Computed properties of CuCoNiGe2 (Pm)

CuCoNiGe2 was built from CuCo2Ge2 (Pmma) by making a 2 + 2 superlattice of Co and Ni (100) planes (on the ordered crystal's own axes).

How was it computed?
Structure relaxed by PBE in a DFT program. Relaxed separately: the machine-learned potential SevenNet-l3i5 and r2SCAN.

Computing times, on virtual CPUs of a shared Intel Xeon (Granite Rapids) server
Method | k-points | One run
PBE | 8×6×5 | 49 s on 6 CPUs
r2SCAN | 8×6×5 | 3.3 min on 2 CPUs
SevenNet-l3i5 | n/a | under 1 s on 1 CPU
One run is the wall time to compute the 10-atom cell from scratch, at fixed geometry with those k-points, plus any analysis of its bands, orbitals and charges, which differs between methods.

The density of states is a broadened average over interpolated bands, and can be 20% or more from the value at the Fermi level itself. The properties listed below are for a state with no moment on Co or Ni.

Where are the atoms?
data_CuCoNiGe2
_symmetry_space_group_name_H-M 'Pm'
_symmetry_Int_Tables_number 6
_cell_length_a 5.017
_cell_length_b 3.872
_cell_length_c 6.763
_cell_angle_alpha 90
_cell_angle_beta 90.69
_cell_angle_gamma 90
loop_
_atom_site_label
_atom_site_fract_x
_atom_site_fract_y
_atom_site_fract_z
Ni1 0.2471 0.5 0.8358
Co1 0.7528 0.5 0.1647
Ni2 0.999 0.5 0.5023
Co2 0.502 0.5 0.5014
Cu1 0.4991 0 0.9998
Cu2 0.0003 0 0.9988
Ge1 0.2579 0 0.6187
Ge2 0.7435 0 0.3748
Ge3 0.2515 0.5 0.1933
Ge4 0.7467 0.5 0.8104

What does the calculation predict?
Method | Formation energy (eV/atom) | Volume per atom (Å³) | Bulk modulus (GPa) | Density of states within 0.4 eV of E_F (states/eV per atom)
PBE | −0.187 | 13.14 | n/a | 0.58
SevenNet-l3i5 | −0.238 | 13.00 | 152 | n/a
r2SCAN | −0.116 | 12.69 | n/a | 0.52

It has no band gap in PBE, and the states at the Fermi level are mainly Co d and Ni d.

What is known of its stability?
At 0 K, SevenNet-l3i5 finds no imaginary vibration in a supercell of 80 atoms.